Relaxed structures from a DFT study of Sc on Hf's site in HfO2 (P21/c)

They can include metastable forms and reference structures, such as a clean host or a free molecule. Learned potentials proposed many of the starting structures, and made any amorphous part.

A periodic cell (Hf23O48Sc, charge -1), relaxed in r2SCAN:
72
Lattice="5.9776 -5.1817 -5.2301 5.9776 5.1817 -5.2301 3.3847 0 10.4407" pbc="T T T"
O 8.466 0.863 -7.031
Hf 10.212 -0.209 -6.772
Hf 7.308 -2.822 -6.3
Hf 7.296 2.385 -6.309
O 9.029 -1.717 -6.05
O 10.851 1.248 -5.34
O 11.34 -1.256 -5.113
O 6.225 -1.25 -5.111
O 6.202 3.909 -5.142
O 8.045 -3.433 -4.436
O 8.04 1.729 -4.421
Hf 9.743 -2.377 -4.159
Hf 9.764 2.818 -4.143
Hf 6.87 0.218 -3.707
Hf 11.98 0.215 -3.704
O 8.595 -0.856 -3.428
O 5.271 -3.832 -2.706
O 5.3 1.321 -2.742
O 10.408 1.341 -2.733
O 5.803 -1.335 -2.503
O 10.898 -1.33 -2.498
O 5.753 3.813 -2.488
O 7.628 -4.302 -1.783
O 2.506 0.862 -1.813
O 7.61 0.871 -1.809
O 12.72 0.866 -1.813
Hf 4.224 -0.224 -1.536
Hf 9.328 -0.216 -1.532
Hf 14.456 -0.21 -1.528
Hf 6.438 -2.828 -1.105
Hf 6.427 2.378 -1.097
O 3.05 -1.729 -0.815
O 8.159 -1.722 -0.815
O 8.156 3.454 -0.812
O 4.87 1.254 -0.129
O 9.978 1.257 -0.124
O 5.357 -1.253 0.109
O 10.467 -1.252 0.11
O 7.173 -3.451 0.812
O 7.177 1.726 0.807
O 12.287 1.729 0.8
Hf 8.9 -2.378 1.076
Hf 8.896 2.814 1.077
Sc 0.915 0.214 1.534
Hf 6.005 0.216 1.52
Hf 11.118 0.221 1.521
O 2.646 -0.876 1.815
O 7.731 -0.863 1.793
O 12.83 -0.861 1.779
O 7.725 4.317 1.799
O 9.559 -3.854 2.471
O 4.445 1.341 2.484
O 9.542 1.341 2.487
O 4.954 -1.336 2.726
O 10.033 -1.34 2.722
O 10.043 3.848 2.708
O 6.751 0.869 3.413
Hf 3.333 -0.217 3.676
Hf 8.467 -0.221 3.692
Hf 5.578 -2.803 4.135
Hf 5.575 2.373 4.132
O 7.292 -1.72 4.409
O 7.278 3.47 4.406
O 9.085 -3.894 5.061
O 4.009 1.258 5.099
O 9.115 1.25 5.096
O 4.489 -1.255 5.331
O 6.323 1.725 6.021
Hf 8.059 -2.401 6.304
Hf 8.049 2.827 6.298
Hf 5.154 0.215 6.733
O 6.87 -0.878 7.015

A periodic cell (Hf23O48Sc, charge +1), relaxed in r2SCAN:
72
Lattice="5.9776 -5.1817 -5.2301 5.9776 5.1817 -5.2301 3.3847 0 10.4407" pbc="T T T"
O 8.441 0.822 -7.023
Hf 10.15 -0.245 -6.728
Hf 7.287 2.367 -6.326
O 8.948 -1.843 -5.904
O 10.829 1.257 -5.344
O 6.17 3.858 -5.154
O 6.262 -1.286 -5.129
O 11.314 -1.251 -5.105
O 8.025 1.732 -4.443
Hf 9.732 2.803 -4.156
Hf 9.829 -2.338 -4.055
Hf 6.874 0.219 -3.72
Hf 12.002 0.231 -3.731
O 7.964 -3.423 -3.533
O 8.634 -0.802 -3.44
O 5.279 -3.875 -2.664
O 5.288 1.321 -2.73
O 10.451 1.352 -2.744
O 5.778 -1.309 -2.529
O 10.913 -1.324 -2.502
O 5.738 3.823 -2.477
O 7.874 -3.964 -2.135
O 12.799 0.938 -1.896
O 2.454 0.87 -1.759
O 7.63 0.929 -1.848
Hf 4.18 -0.197 -1.54
Hf 9.322 -0.18 -1.542
Hf 14.459 -0.23 -1.549
Hf 6.352 -2.745 -1.12
Hf 6.427 2.374 -1.099
O 3.038 -1.737 -0.825
O 8.096 -1.639 -0.821
O 8.105 3.578 -0.803
O 4.848 1.263 -0.106
O 10.006 1.275 -0.143
O 5.352 -1.267 0.086
O 10.446 -1.259 0.087
O 7.259 -3.607 0.574
O 7.209 1.699 0.754
O 12.356 1.659 0.766
Hf 8.879 -2.383 0.99
Hf 8.898 2.822 1.058
Sc 0.78 0.033 1.51
Hf 6.035 0.215 1.491
Hf 11.123 0.217 1.497
O 2.619 -0.888 1.824
O 7.685 -0.945 1.808
O 7.699 4.266 1.835
O 12.784 -0.941 1.859
O 9.537 -3.845 2.42
O 4.511 1.335 2.485
O 9.551 1.334 2.46
O 4.957 -1.328 2.722
O 10.009 -1.331 2.662
O 10.034 3.849 2.698
O 6.788 0.892 3.379
Hf 3.438 -0.255 3.647
Hf 8.452 -0.217 3.68
Hf 10.598 -2.747 3.986
Hf 5.614 -2.817 4.13
Hf 5.592 2.371 4.131
O 7.315 -1.716 4.442
O 7.245 3.516 4.446
O 9.256 -3.912 5.08
O 4.02 1.241 5.06
O 9.102 1.225 5.094
O 4.506 -1.27 5.317
O 6.314 1.692 6.013
Hf 8.076 -2.4 6.313
Hf 8.013 2.784 6.304
Hf 5.14 0.192 6.728
O 6.851 -0.894 7.025

A periodic cell (Hf23O48Sc, charge +3), relaxed in r2SCAN:
72
Lattice="5.9776 -5.1817 -5.2301 5.9776 5.1817 -5.2301 3.3847 0 10.4407" pbc="T T T"
O 8.493 0.923 -7.015
Hf 10.187 -0.225 -6.769
Hf 7.266 -2.772 -6.31
Hf 7.298 2.423 -6.29
O 8.999 -1.698 -6.029
O 10.809 1.278 -5.312
O 6.162 3.926 -5.173
O 11.334 -1.26 -5.144
O 6.199 -1.236 -5.113
O 7.992 -3.429 -4.423
O 8.03 1.823 -4.325
Hf 9.848 2.656 -4.178
Hf 9.746 -2.407 -4.148
Sc 6.569 -4.907 -3.865
Hf 12.005 0.149 -3.728
Hf 6.855 0.227 -3.697
O 8.585 -0.858 -3.456
O 5.307 1.35 -2.716
O 10.433 1.257 -2.729
O 5.318 -3.765 -2.646
O 10.9 -1.362 -2.526
O 5.789 -1.26 -2.51
O 5.745 3.852 -2.514
O 12.778 0.901 -1.904
O 2.518 0.932 -1.795
O 7.626 0.866 -1.788
Hf 14.46 -0.217 -1.569
Hf 4.215 -0.163 -1.511
Hf 9.343 -0.227 -1.545
Hf 6.358 -2.681 -1.085
Hf 6.45 2.413 -1.111
O 8.175 -1.825 -0.916
O 8.226 3.468 -0.824
O 3.009 -1.601 -0.638
O 10.006 1.237 -0.123
O 4.885 1.261 -0.1
O 5.405 -1.288 0.078
O 10.432 -1.279 0.104
O 7.233 -3.603 0.612
O 7.213 1.711 0.781
O 12.33 1.671 0.776
Hf 8.894 -2.415 1.057
Hf 8.943 2.768 1.085
Hf 6.041 0.24 1.507
Hf 11.097 0.2 1.527
O 7.696 -0.933 1.779
O 12.813 -0.878 1.805
O 7.726 4.246 1.794
O 2.375 -0.431 2.107
O 9.554 -3.849 2.472
O 4.458 1.296 2.514
O 9.546 1.328 2.497
O 4.863 -1.408 2.653
O 10.025 -1.322 2.712
O 10.058 3.849 2.713
O 1.847 0.501 3.12
O 6.763 0.88 3.39
Hf 8.484 -0.204 3.691
Hf 3.624 -0.266 3.837
Hf 5.618 -2.872 4.138
Hf 5.588 2.4 4.132
O 7.249 -1.671 4.428
O 7.247 3.509 4.417
O 9.017 -3.858 5.033
O 4.057 1.24 5.142
O 9.149 1.27 5.104
O 4.585 -1.3 5.373
O 6.358 1.694 6.018
Hf 8.021 -2.342 6.303
Hf 8.047 2.806 6.305
Hf 5.163 0.223 6.785
O 6.828 -0.907 7.103

A periodic cell (Hf23O48Sc, charge +2, atomic moments summing to 0.9 μB), relaxed in r2SCAN:
72
Lattice="5.9776 -5.1817 -5.2301 5.9776 5.1817 -5.2301 3.3847 0 10.4407" pbc="T T T"
O 8.45 0.84 -7.021
Hf 10.154 -0.235 -6.73
Hf 7.278 2.372 -6.324
O 8.95 -1.831 -5.896
O 10.822 1.265 -5.336
O 6.168 3.861 -5.152
O 6.261 -1.284 -5.129
O 11.323 -1.243 -5.11
O 8.035 1.717 -4.428
Hf 9.865 -2.342 -4.067
Hf 9.739 2.8 -4.146
Hf 6.856 0.212 -3.716
Hf 12.01 0.236 -3.729
O 7.975 -3.424 -3.502
O 8.613 -0.84 -3.428
O 5.284 -3.876 -2.658
O 5.292 1.322 -2.725
O 10.444 1.345 -2.74
O 5.772 -1.309 -2.528
O 10.918 -1.32 -2.509
O 5.739 3.827 -2.481
O 7.885 -3.938 -2.122
O 12.801 0.941 -1.894
O 2.46 0.882 -1.755
O 7.637 0.924 -1.844
Hf 4.181 -0.188 -1.535
Hf 9.342 -0.174 -1.538
Hf 14.461 -0.223 -1.549
Hf 6.332 -2.736 -1.107
Hf 6.433 2.379 -1.104
O 3.023 -1.718 -0.8
O 8.091 -1.639 -0.829
O 8.108 3.586 -0.819
O 4.852 1.272 -0.104
O 10.008 1.28 -0.137
O 5.346 -1.261 0.086
O 10.445 -1.257 0.081
O 7.257 -3.593 0.581
O 7.213 1.705 0.75
O 12.362 1.657 0.766
Hf 8.885 -2.388 0.997
Hf 8.906 2.818 1.06
Sc 0.76 0.033 1.509
Hf 6.041 0.219 1.492
Hf 11.121 0.217 1.497
O 2.607 -0.869 1.826
O 7.69 -0.94 1.796
O 7.706 4.269 1.826
O 12.779 -0.942 1.864
O 9.54 -3.842 2.424
O 4.513 1.334 2.487
O 9.552 1.337 2.464
O 4.956 -1.328 2.716
O 10.008 -1.325 2.661
O 10.037 3.852 2.699
O 6.792 0.898 3.377
Hf 3.462 -0.242 3.659
Hf 8.457 -0.206 3.679
Hf 10.595 -2.737 3.986
Hf 5.617 -2.814 4.131
Hf 5.597 2.377 4.132
O 7.314 -1.708 4.441
O 7.245 3.522 4.445
O 9.263 -3.908 5.087
O 4.021 1.247 5.065
O 9.107 1.228 5.099
O 4.509 -1.265 5.313
O 6.319 1.688 6.013
Hf 8.077 -2.403 6.313
Hf 8.011 2.785 6.305
Hf 5.14 0.194 6.732
O 6.845 -0.901 7.035

A periodic cell (Hf23O48Sc, charge +1), relaxed in r2SCAN:
72
Lattice="5.9776 -5.1817 -5.2301 5.9776 5.1817 -5.2301 3.3847 0 10.4407" pbc="T T T"
O 8.556 0.951 -7.019
Hf 10.251 -0.196 -6.721
Hf 7.311 -2.78 -6.259
Hf 7.316 2.409 -6.29
O 9.029 -1.681 -5.993
O 10.881 1.314 -5.252
O 11.336 -1.264 -5.092
O 6.233 -1.232 -5.075
O 6.203 3.917 -5.15
O 8.032 1.786 -4.369
O 8.025 -3.418 -4.349
Hf 9.726 -2.382 -4.116
Hf 9.706 2.877 -4.046
Hf 11.912 0.14 -3.664
Hf 6.876 0.256 -3.681
O 8.6 -0.83 -3.393
O 10.402 1.349 -2.69
O 5.305 1.361 -2.703
O 5.462 -3.799 -2.643
O 5.777 -1.258 -2.474
O 10.908 -1.302 -2.472
O 5.806 3.859 -2.461
O 12.815 1.022 -1.986
O 2.511 0.915 -1.781
O 7.609 0.878 -1.782
Hf 14.463 -0.186 -1.553
Hf 4.195 -0.151 -1.495
Hf 9.313 -0.184 -1.501
Hf 6.319 -2.637 -1.07
Hf 6.452 2.397 -1.068
O 7.535 -4.339 -0.855
O 8.149 -1.718 -0.777
O 8.216 3.416 -0.78
O 3.04 -1.644 -0.702
O 4.879 1.27 -0.073
O 10.033 1.262 -0.089
O 10.493 -1.239 0.145
O 5.37 -1.251 0.171
O 7.438 -3.764 0.538
O 7.214 1.69 0.817
O 12.373 1.685 0.77
Hf 9.028 -2.318 1.093
Hf 8.909 2.8 1.113
Sc 0.846 0.163 1.418
Hf 6.026 0.244 1.564
Hf 11.172 0.251 1.561
O 7.698 -0.974 1.839
O 7.686 4.255 1.843
O 12.866 -0.849 1.858
O 2.601 -0.763 1.99
O 9.587 -3.814 2.479
O 9.586 1.342 2.514
O 4.44 1.345 2.552
O 10.068 -1.301 2.75
O 10.045 3.878 2.729
O 4.953 -1.322 2.784
O 6.8 0.91 3.407
Hf 8.491 -0.21 3.722
Hf 3.453 -0.25 3.811
Hf 5.616 -2.806 4.157
Hf 5.628 2.393 4.157
O 7.291 -1.659 4.482
O 7.258 3.567 4.465
O 9.089 -3.882 5.067
O 4.09 1.278 5.137
O 9.141 1.273 5.111
O 4.525 -1.247 5.374
O 6.374 1.729 6.034
Hf 8.075 -2.367 6.322
Hf 8.062 2.848 6.333
Hf 5.185 0.239 6.772
O 6.854 -0.896 7.089

A periodic cell (Hf47O96Sc, charge -1), relaxed in r2SCAN:
144
Lattice="-4.249 10.3634 -5.2171 -4.249 -10.3634 -5.2171 -6.8419 0 10.4537" pbc="T T T"
Sc -7.584 0.206 -8.902
O -8.725 -1.373 -7.696
O -6.861 -4.315 -7.024
O -6.847 0.879 -6.986
Hf -10.238 -0.211 -6.752
Hf -8.041 -2.81 -6.308
Hf -8.035 2.355 -6.316
O -6.32 -1.732 -6.018
O -6.315 3.465 -6.022
O -4.525 -9.076 -5.37
O -4.49 -3.924 -5.337
O -9.605 1.251 -5.315
O -4.481 1.258 -5.333
O -4.49 6.427 -5.336
O -9.115 -1.257 -5.09
O -7.295 -3.462 -4.405
O -7.299 1.727 -4.397
O -7.294 6.902 -4.411
Hf -5.554 -7.584 -4.13
Hf -10.685 -2.374 -4.13
Hf -5.576 -2.375 -4.133
Hf -5.576 2.802 -4.137
Hf -5.561 8.003 -4.133
Hf -8.459 -4.97 -3.689
Hf -3.354 -4.964 -3.697
Hf -8.47 0.218 -3.686
Hf -3.351 0.213 -3.695
Hf -8.464 5.399 -3.694
Hf -3.352 5.393 -3.7
O -6.744 -6.057 -3.412
O -11.857 -0.87 -3.408
O -6.75 -0.868 -3.411
O -6.748 4.311 -3.413
O -4.959 -9.012 -2.692
O -10.033 -3.85 -2.72
O -4.923 -3.848 -2.725
O -10.037 1.336 -2.713
O -4.926 1.328 -2.726
O -4.921 6.494 -2.732
O -4.426 -6.509 -2.495
O -9.551 -1.339 -2.482
O -4.442 -1.336 -2.492
O -9.547 3.845 -2.486
O -4.438 3.839 -2.493
O -7.724 -4.319 -1.795
O -2.611 -4.311 -1.804
O -12.833 0.863 -1.797
O -7.728 0.865 -1.791
O -2.619 0.865 -1.804
O -7.724 6.044 -1.797
Hf -6.001 -5.405 -1.526
Hf -11.121 -0.222 -1.511
Hf -6.008 -0.218 -1.521
Hf -6.002 4.961 -1.525
Hf -8.901 -2.813 -1.077
Hf -3.784 -2.808 -1.081
Hf -8.902 2.373 -1.074
Hf -3.781 2.372 -1.083
Hf -8.893 7.555 -1.076
O -7.18 -6.907 -0.802
O -12.289 -1.729 -0.796
O -7.182 -1.727 -0.803
O -2.086 -1.713 -0.809
O -7.18 3.457 -0.802
O -2.075 3.464 -0.809
O -7.18 8.638 -0.8
O -10.46 -3.937 -0.11
O -5.356 -3.927 -0.115
O -10.463 1.25 -0.107
O -5.358 1.255 -0.116
O -10.465 6.438 -0.106
O -5.355 6.434 -0.117
O -9.981 -6.441 0.128
O -4.872 -6.435 0.119
O -9.978 -1.259 0.128
O -4.876 -1.256 0.119
O -9.977 3.928 0.125
O -4.872 3.925 0.12
O -8.154 -8.639 0.813
O -13.27 -3.466 0.82
O -8.156 -3.461 0.815
O -13.266 1.75 0.807
O -8.155 1.722 0.816
O -3.053 1.726 0.809
O -8.155 6.901 0.815
Hf -6.433 -7.555 1.089
Hf -11.554 -2.369 1.106
Hf -6.439 -2.376 1.089
Hf -11.571 2.8 1.091
Hf -6.438 2.807 1.089
Hf -9.333 -4.968 1.537
Hf -9.332 0.213 1.537
Hf -4.217 0.217 1.528
Hf -9.336 5.398 1.539
O -7.608 -6.046 1.807
O -12.688 -0.885 1.833
O -7.606 -0.868 1.808
O -2.511 -0.868 1.798
O -12.719 4.329 1.815
O -7.612 4.313 1.809
O -10.898 -3.849 2.509
O -5.782 -3.846 2.496
O -10.887 1.337 2.506
O -5.79 1.336 2.496
O -10.9 6.522 2.506
O -10.417 -6.517 2.738
O -10.384 -1.339 2.743
O -5.302 -1.34 2.731
O -10.414 3.85 2.745
O -5.302 3.844 2.731
O -10.408 9.03 2.727
O -8.585 -4.312 3.426
O -8.582 0.868 3.427
O -3.487 0.86 3.422
O -8.59 6.048 3.428
Hf -11.985 -5.405 3.713
Hf -6.866 -5.399 3.702
Hf -12.003 -0.22 3.695
Hf -6.867 -0.219 3.7
Hf -11.984 4.963 3.711
Hf -6.872 4.964 3.703
Hf -9.763 -2.806 4.147
Hf -9.764 2.371 4.146
Hf -4.647 2.37 4.137
Hf -9.763 -8.003 4.165
Hf -9.772 7.566 4.153
O -8.037 -6.897 4.412
O -8.039 -1.723 4.422
O -8.041 3.456 4.422
O -6.215 1.253 5.106
O -10.847 -6.428 5.35
O -5.73 -1.256 5.34
O -10.872 9.084 5.318
O -10.848 -1.262 5.355
O -10.844 3.919 5.351
O -9.02 -3.455 6.039
O -9.016 1.719 6.039
Hf -7.3 -2.37 6.315
Hf -7.298 2.804 6.316
Hf -5.078 0.217 6.749
O -8.474 -0.869 7.032
O -8.474 4.307 7.035
O -6.643 1.328 7.711
Hf -7.725 -0.214 8.941

A periodic cell (Hf47O96Sc, charge +1), relaxed in r2SCAN:
144
Lattice="-4.249 10.3634 -5.2171 -4.249 -10.3634 -5.2171 -6.8419 0 10.4537" pbc="T T T"
Sc -7.7 0.034 -8.924
O -9.163 1.33 -7.866
O -8.716 -1.361 -7.686
O -6.595 1.205 -7.332
O -6.855 -4.288 -7.027
Hf -10.27 -0.214 -6.725
Hf -8.048 -2.808 -6.293
Hf -8.105 2.444 -6.299
O -6.366 -1.606 -6.005
O -6.364 3.526 -5.997
O -4.472 1.232 -5.354
O -4.348 -9.093 -5.336
O -4.493 -3.927 -5.338
O -9.616 1.267 -5.3
O -4.499 6.417 -5.325
O -9.128 -1.254 -5.085
O -7.215 1.58 -4.591
O -7.275 -3.466 -4.429
O -7.304 6.869 -4.413
Hf -5.576 2.791 -4.162
Hf -5.536 -7.581 -4.112
Hf -10.691 -2.366 -4.114
Hf -5.578 -2.36 -4.13
Hf -5.605 7.964 -4.129
Hf -8.459 -4.966 -3.696
Hf -3.344 -4.955 -3.693
Hf -8.466 0.208 -3.691
Hf -3.348 0.209 -3.69
Hf -8.477 5.385 -3.666
Hf -3.366 5.387 -3.697
O -6.745 -6.072 -3.411
O -11.868 -0.858 -3.381
O -6.77 -0.901 -3.376
O -6.787 4.237 -3.383
O -10.03 -3.847 -2.722
O -4.929 -3.835 -2.725
O -10.037 1.326 -2.698
O -4.911 1.33 -2.734
O -4.932 6.496 -2.723
O -4.444 -6.483 -2.496
O -9.556 -1.327 -2.474
O -4.441 -1.328 -2.496
O -9.577 3.833 -2.459
O -4.434 3.84 -2.493
O -7.723 -4.3 -1.81
O -2.613 -4.293 -1.812
O -7.695 0.914 -1.842
O -2.587 0.877 -1.809
O -7.716 6.045 -1.801
O -12.876 0.874 -1.712
Hf -6.028 -5.386 -1.526
Hf -11.133 -0.21 -1.49
Hf -6.003 -0.218 -1.518
Hf -6.002 4.946 -1.518
Hf -8.9 -2.798 -1.076
Hf -3.804 -2.809 -1.084
Hf -8.894 2.366 -1.067
Hf -3.767 2.372 -1.084
Hf -8.901 7.537 -1.074
O -7.191 -6.888 -0.771
O -12.302 -1.727 -0.787
O -7.189 -1.708 -0.779
O -2.105 -1.712 -0.797
O -7.19 3.467 -0.776
O -2.038 3.451 -0.794
O -7.194 8.639 -0.782
O -12.36 3.348 -0.644
O -10.458 -3.925 -0.112
O -5.365 -3.941 -0.104
O -10.485 1.264 -0.074
O -5.331 1.259 -0.115
O -10.47 6.419 -0.096
O -5.352 6.436 -0.111
O -4.867 -6.457 0.128
O -9.98 -6.433 0.124
O -9.985 -1.255 0.133
O -4.873 -1.262 0.124
O -4.859 3.92 0.119
O -9.989 3.919 0.153
O -8.165 -8.648 0.835
O -13.275 -3.475 0.813
O -8.145 -3.477 0.82
O -8.137 1.702 0.804
O -2.997 1.693 0.8
O -8.154 6.906 0.821
Hf -6.456 -7.571 1.112
Hf -11.565 -2.383 1.091
Hf -6.426 -2.389 1.102
Hf -6.425 2.807 1.094
Hf -11.471 2.837 1.204
Hf -9.328 -4.956 1.524
Hf -9.289 0.203 1.531
Hf -4.21 0.214 1.527
Hf -9.311 5.413 1.546
O -13.34 1.756 1.736
O -12.702 -0.898 1.849
O -7.593 -0.887 1.822
O -2.504 -0.881 1.822
O -7.608 4.306 1.815
O -12.682 4.368 1.821
O -7.656 -6.106 1.882
O -10.888 -3.85 2.504
O -5.811 -3.884 2.522
O -10.815 1.326 2.521
O -5.777 1.328 2.495
O -10.887 6.525 2.517
O -10.44 -6.507 2.707
O -5.287 -1.357 2.736
O -5.292 3.845 2.73
O -10.412 9.035 2.739
O -10.377 -1.342 2.753
O -10.403 3.844 2.754
O -8.554 0.856 3.435
O -3.478 0.874 3.425
O -8.579 6.048 3.426
O -8.605 -4.366 3.458
Hf -12.009 -5.381 3.712
Hf -11.885 -0.269 3.678
Hf -6.848 -0.228 3.71
Hf -11.997 4.981 3.723
Hf -6.856 4.972 3.697
Hf -6.901 -5.446 3.751
Hf -9.85 -7.93 4.032
Hf -4.651 2.373 4.143
Hf -9.77 7.548 4.149
Hf -9.74 -2.827 4.159
Hf -9.737 2.354 4.156
O -8.026 -1.741 4.423
O -8.038 3.462 4.418
O -6.21 1.253 5.109
O -10.812 -6.453 5.35
O -10.836 -1.276 5.344
O -10.903 9.038 5.314
O -5.726 -1.262 5.353
O -10.858 3.901 5.352
O -9.019 -3.453 6.042
O -9.017 1.711 6.034
Hf -7.294 -2.377 6.32
Hf -7.318 2.814 6.287
Hf -5.087 0.203 6.762
O -8.473 -0.879 7.049
O -8.488 4.312 7.039
O -6.662 1.344 7.694
Hf -7.731 -0.236 8.936

A periodic cell (Hf23O48Sc, charge +1), relaxed in HSE06:
72
Lattice="5.9776 -5.1817 -5.2301 5.9776 5.1817 -5.2301 3.3847 0 10.4407" pbc="T T T"
O 8.441 0.822 -7.023
Hf 10.154 -0.242 -6.73
Hf 7.288 2.37 -6.325
O 8.948 -1.84 -5.898
O 10.83 1.258 -5.341
O 6.262 -1.286 -5.129
O 11.309 -1.254 -5.106
O 6.175 3.869 -5.147
O 8.023 1.731 -4.445
Hf 9.728 2.803 -4.157
Hf 9.827 -2.339 -4.056
Hf 6.873 0.219 -3.719
Hf 12.004 0.229 -3.73
O 7.95 -3.434 -3.534
O 8.633 -0.803 -3.437
O 5.287 -3.884 -2.667
O 5.29 1.324 -2.726
O 10.453 1.35 -2.74
O 5.773 -1.311 -2.529
O 10.908 -1.325 -2.505
O 5.752 3.837 -2.484
O 7.862 -3.965 -2.173
O 7.631 0.935 -1.851
O 12.803 0.944 -1.901
O 2.453 0.869 -1.757
Hf 4.179 -0.198 -1.537
Hf 9.321 -0.18 -1.541
Hf 14.464 -0.226 -1.543
Hf 6.351 -2.75 -1.122
Hf 6.425 2.378 -1.1
O 3.039 -1.738 -0.822
O 8.092 -1.642 -0.82
O 8.094 3.595 -0.796
O 4.846 1.264 -0.104
O 10.007 1.277 -0.139
O 5.351 -1.27 0.083
O 10.443 -1.26 0.084
O 7.263 -3.617 0.566
O 7.211 1.697 0.746
O 12.362 1.651 0.76
Hf 8.876 -2.387 0.99
Hf 8.897 2.823 1.059
Sc 0.787 0.039 1.512
Hf 6.035 0.215 1.49
Hf 11.122 0.214 1.499
O 7.682 -0.951 1.812
O 2.607 -0.885 1.819
O 7.697 4.258 1.847
O 12.78 -0.948 1.87
O 9.542 -3.846 2.423
O 4.514 1.332 2.485
O 9.552 1.333 2.461
O 4.949 -1.326 2.72
O 10.007 -1.334 2.662
O 10.033 3.851 2.696
O 6.79 0.893 3.375
Hf 3.435 -0.253 3.642
Hf 8.456 -0.216 3.68
Hf 10.602 -2.748 3.989
Hf 5.615 -2.816 4.131
Hf 5.592 2.372 4.132
O 7.317 -1.715 4.447
O 7.245 3.522 4.454
O 9.272 -3.915 5.094
O 4.019 1.241 5.057
O 9.104 1.23 5.095
O 4.502 -1.27 5.31
O 6.316 1.692 6.011
Hf 8.081 -2.405 6.313
Hf 8.018 2.791 6.306
Hf 5.142 0.191 6.727
O 6.849 -0.899 7.03

A periodic cell (Hf23O48Sc, charge -1), relaxed in HSE06:
72
Lattice="5.9776 -5.1817 -5.2301 5.9776 5.1817 -5.2301 3.3847 0 10.4407" pbc="T T T"
O 8.465 0.865 -7.033
Hf 10.212 -0.206 -6.773
Hf 7.308 -2.823 -6.297
Hf 7.295 2.389 -6.308
O 9.027 -1.717 -6.046
O 10.852 1.249 -5.339
O 6.222 -1.251 -5.112
O 11.335 -1.257 -5.113
O 6.205 3.916 -5.138
O 8.041 -3.442 -4.435
O 8.04 1.727 -4.424
Hf 9.739 -2.383 -4.157
Hf 9.761 2.82 -4.141
Hf 6.869 0.217 -3.708
Hf 11.98 0.214 -3.704
O 8.594 -0.857 -3.424
O 5.279 -3.838 -2.71
O 5.302 1.322 -2.741
O 10.41 1.34 -2.732
O 5.801 -1.335 -2.504
O 10.894 -1.329 -2.501
O 5.757 3.819 -2.491
O 7.624 -4.303 -1.791
O 2.507 0.863 -1.817
O 7.61 0.872 -1.812
O 12.721 0.868 -1.815
Hf 4.222 -0.223 -1.537
Hf 9.328 -0.214 -1.531
Hf 14.458 -0.209 -1.526
Hf 6.439 -2.83 -1.106
Hf 6.428 2.381 -1.097
O 3.051 -1.729 -0.814
O 8.158 -1.72 -0.812
O 8.155 3.455 -0.81
O 4.871 1.255 -0.129
O 9.979 1.257 -0.122
O 5.355 -1.254 0.106
O 10.465 -1.253 0.109
O 7.174 -3.453 0.81
O 7.177 1.725 0.803
O 12.286 1.728 0.797
Hf 8.9 -2.379 1.076
Hf 8.896 2.813 1.076
Sc 0.918 0.208 1.538
Hf 6.005 0.214 1.518
Hf 11.117 0.219 1.522
O 2.641 -0.876 1.813
O 7.731 -0.864 1.796
O 12.83 -0.862 1.782
O 7.725 4.316 1.802
O 9.561 -3.855 2.474
O 4.449 1.339 2.486
O 9.543 1.341 2.489
O 4.952 -1.334 2.724
O 10.03 -1.34 2.72
O 10.041 3.85 2.705
O 6.753 0.872 3.409
Hf 3.331 -0.214 3.672
Hf 8.469 -0.221 3.693
Hf 5.577 -2.803 4.135
Hf 5.576 2.377 4.131
O 7.292 -1.719 4.41
O 7.28 3.471 4.408
O 9.091 -3.899 5.07
O 4.013 1.26 5.1
O 9.117 1.252 5.097
O 4.487 -1.255 5.33
O 6.325 1.724 6.017
Hf 8.059 -2.405 6.304
Hf 8.053 2.83 6.298
Hf 5.154 0.215 6.734
O 6.87 -0.879 7.016

A periodic cell (Hf23O48Sc, net moment 1 μB), relaxed in HSE06:
72
Lattice="5.9776 -5.1817 -5.2301 5.9776 5.1817 -5.2301 3.3847 0 10.4407" pbc="T T T"
O 8.456 0.862 -7.035
Hf 10.188 -0.202 -6.772
Hf 7.289 2.384 -6.308
O 9.027 -1.721 -6.016
O 10.851 1.254 -5.34
O 6.249 -1.285 -5.111
O 11.369 -1.234 -5.119
O 6.193 3.893 -5.126
O 8.102 -3.495 -4.426
O 8.046 1.707 -4.42
Hf 9.881 -2.323 -4.146
Hf 9.757 2.817 -4.148
Hf 6.864 0.205 -3.71
Hf 12.011 0.247 -3.699
O 8.568 -0.95 -3.423
O 5.266 -3.847 -2.713
O 5.305 1.313 -2.735
O 10.413 1.337 -2.737
O 5.795 -1.34 -2.511
O 10.917 -1.312 -2.51
O 5.75 3.811 -2.488
O 7.623 -4.28 -1.834
O 7.624 0.865 -1.832
O 12.74 0.89 -1.817
O 2.494 0.869 -1.745
Hf 4.223 -0.231 -1.529
Hf 9.336 -0.216 -1.53
Hf 14.459 -0.212 -1.515
Hf 6.431 -2.822 -1.111
Hf 6.449 2.365 -1.107
O 3.048 -1.74 -0.814
O 8.151 -1.708 -0.813
O 8.158 3.464 -0.827
O 4.86 1.268 -0.122
O 9.979 1.261 -0.128
O 5.351 -1.245 0.102
O 10.466 -1.248 0.095
O 7.186 -3.447 0.79
O 7.175 1.727 0.79
O 12.288 1.728 0.79
Hf 8.899 -2.369 1.058
Hf 8.894 2.817 1.078
Hf 6.008 0.211 1.52
Hf 11.116 0.229 1.511
Sc 0.834 0.107 1.585
O 7.725 -0.865 1.797
O 12.822 -0.869 1.79
O 2.627 -0.848 1.782
O 7.735 4.323 1.807
O 9.566 -3.84 2.471
O 9.542 1.348 2.486
O 4.457 1.358 2.486
O 4.935 -1.326 2.721
O 10.028 -1.324 2.701
O 10.043 3.858 2.718
O 6.753 0.874 3.41
Hf 3.333 -0.199 3.666
Hf 8.458 -0.213 3.688
Hf 5.573 -2.794 4.134
Hf 10.659 -2.774 4.071
Hf 5.578 2.375 4.139
O 7.295 -1.711 4.42
O 7.275 3.472 4.417
O 9.142 -3.899 5.082
O 9.114 1.231 5.107
O 4.007 1.259 5.095
O 4.484 -1.25 5.335
O 6.308 1.717 6.034
Hf 8.046 -2.405 6.305
Hf 8.03 2.811 6.304
Hf 5.139 0.199 6.742
O 6.863 -0.87 7.031
